Relaxed structures: CuGaSe2

In CuGaSe2, a fraction x of the Cu atoms was replaced by Ag. Every composition used one cell of 8 atoms with 2 of these sites, and the atoms and the lattice relaxed.

CuGaSe2 (I-42d), relaxed in HSE06 (VASP):
{"group": "I-42d", "cell": {"a": 5.647, "c": 11.111}, "sites": [["Cu", "4a", 0, 0, 0], ["Ga", "4b", 0, 0, 0.5], ["Se", "8d", 0.2486, 0.75, 0.625]]}

CuGaSe2 (I-42d), relaxed in LDA+U (Quantum ESPRESSO):
{"group": "I-42d", "cell": {"a": 5.541, "c": 10.965}, "sites": [["Cu", "4a", 0, 0, 0], ["Ga", "4b", 0, 0, 0.5], ["Se", "8d", 0.2453, 0.75, 0.125]]}

CuGaSe2 (I-42d), relaxed in TM (VASP):
{"group": "I-42d", "cell": {"a": 5.585, "c": 11.046}, "sites": [["Cu", "4a", 0, 0, 0], ["Ga", "4b", 0, 0, 0.5], ["Se", "8d", 0.2452, 0.75, 0.125]]}

CuGaSe2 (I-42d), relaxed in PBE0 (VASP):
{"group": "I-42d", "cell": {"a": 5.645, "c": 11.097}, "sites": [["Cu", "4a", 0, 0, 0], ["Ga", "4b", 0, 0, 0.5], ["Se", "8d", 0.2483, 0.75, 0.625]]}

CuAgGa2Se4 (I-4), relaxed in HSE06 (VASP):
{"group": "I-4", "cell": {"a": 5.815, "c": 11.148}, "sites": [["Ag", "2c", 0, 0.5, 0.25], ["Cu", "2a", 0, 0, 0], ["Ga", "2b", 0, 0, 0.5], ["Ga", "2d", 0, 0.5, 0.75], ["Se", "8g", 0.2327, 0.7368, 0.6188]]}

CuAgGa2Se4 (I-4), relaxed in LDA+U (Quantum ESPRESSO):
{"group": "I-4", "cell": {"a": 5.677, "c": 11.039}, "sites": [["Ag", "2c", 0, 0.5, 0.25], ["Cu", "2a", 0, 0, 0], ["Ga", "2b", 0, 0, 0.5], ["Ga", "2d", 0, 0.5, 0.75], ["Se", "8g", 0.2373, 0.2593, 0.8809]]}

CuAgGa2Se4 (I-4), relaxed in TM (VASP):
{"group": "I-4", "cell": {"a": 5.762, "c": 11.053}, "sites": [["Ag", "2c", 0, 0.5, 0.25], ["Cu", "2a", 0, 0, 0], ["Ga", "2b", 0, 0, 0.5], ["Ga", "2d", 0, 0.5, 0.75], ["Se", "8g", 0.2349, 0.2625, 0.882]]}

CuAgGa2Se4 (I-4), relaxed in PBE0 (VASP):
{"group": "I-4", "cell": {"a": 5.813, "c": 11.12}, "sites": [["Ag", "2c", 0, 0.5, 0.25], ["Cu", "2a", 0, 0, 0], ["Ga", "2b", 0, 0, 0.5], ["Ga", "2d", 0, 0.5, 0.75], ["Se", "8g", 0.2323, 0.7369, 0.6188]]}
